Relaxed structures: Sr2AlGeP

In Sr2AlGeP, a fraction x of the P atoms was replaced by As. Every composition used one cell of 10 atoms with 2 of these sites, and the atoms and the lattice relaxed.

Sr2AlGeP (P21/m), relaxed in r2SCAN (VASP):
{"group": "P2_1/m", "cell": {"a": 7.556, "b": 4.257, "c": 9.377, "beta": 107.38}, "sites": [["Al", "2e", 0.4939, 0.25, 0.2668], ["Ge", "2e", 0.3182, 0.25, 0.6977], ["P", "2e", 0.179, 0.25, 0.1767], ["Sr", "2e", 0.1784, 0.75, 0.4001], ["Sr", "2e", 0.2277, 0.75, 0.9627]]}

Sr2AlGeP (P21/m), relaxed in PBEsol (VASP):
{"group": "P2_1/m", "cell": {"a": 7.476, "b": 4.239, "c": 9.129, "beta": 106.58}, "sites": [["Al", "2e", 0.4871, 0.25, 0.274], ["Ge", "2e", 0.3224, 0.25, 0.694], ["P", "2e", 0.1704, 0.25, 0.1739], ["Sr", "2e", 0.1742, 0.75, 0.4005], ["Sr", "2e", 0.2334, 0.75, 0.9625]]}

Sr4Al2Ge2AsP (Pm), relaxed in PBEsol (VASP):
{"group": "Pm", "cell": {"a": 7.528, "b": 4.254, "c": 9.186, "beta": 106.41}, "sites": [["Al", "1a", 0.4856, 0, 0.2748], ["Al", "1b", 0.507, 0.5, 0.7237], ["As", "1b", 0.8333, 0.5, 0.8278], ["Ge", "1a", 0.318, 0, 0.6905], ["Ge", "1b", 0.6747, 0.5, 0.304], ["P", "1a", 0.1715, 0, 0.1747], ["Sr", "1a", 0.7688, 0, 0.0439], ["Sr", "1a", 0.8259, 0, 0.5944], ["Sr", "1b", 0.1752, 0.5, 0.3999], ["Sr", "1b", 0.24, 0.5, 0.9663]]}
